SnGeSi12 (R3m)

The starting structure is that of Si (Fd-3m), with 1/14 of the Si replaced by Ge and 1/14 of the Si replaced by Sn in one ordered arrangement.

Method
Structure relaxed by PBEsol in the program VASP. Relaxed separately: the machine-learned potential PET-MAD-S 1.6.

Computing times, on virtual CPUs of a shared server
Method | k-points | Work | Runs | Total CPU time
PBEsol (VASP) | 7×7×7 | 6 cells of 14 atoms, relaxed | 23 | 3.9 h
r2SCAN (VASP) | 7×7×7 | 2 cells of 14 atoms, relaxed | 8 | 6.7 h
PET-MAD-S 1.6 | n/a | 6 cells of 14 atoms, relaxed, some with phonons and elastic constants | 145 | 1.6 min
This crystal was computed as one of a series. A total includes any relaxation, mostly from another method's geometry, and further runs for band edges, spin states, other properties or references, whose cells and meshes can differ.

Structure
The crystal is trigonal (R3m). Its primitive cell in extended XYZ format, in Å:
14
Lattice="-1.9509 3.3791 0 1.9509 3.3791 0 0 -2.2527 -22.3964" pbc="T T T"
Si 0 4.505 -19.869
Si 0 2.253 -20.625
Si 0 0 -16.758
Si 0 4.505 -17.512
Si 0 2.253 -13.551
Si 0 4.505 -10.448
Si 0 2.253 -11.203
Si 0 0 -7.337
Si 0 4.505 -8.092
Si 0 2.253 -4.231
Si 0 0 -4.982
Si 0 4.505 -0.565
Ge 0 0 -14.356
Sn 0 2.253 -1.648

Properties
Property | Method and value
Formation energy (eV/atom) | PBEsol gives 0.052, PET-MAD-S 1.6 gives 0.051
Volume per atom (Å³) | PBEsol gives 21.09, PET-MAD-S 1.6 gives 21.25
Bulk modulus (GPa) | PET-MAD-S 1.6 gives 81

It has no band gap in PBEsol.

Stability
At 0 K, PET-MAD-S 1.6 finds no imaginary vibration in a supercell of 56 atoms. In PBEsol it is unstable against its elements.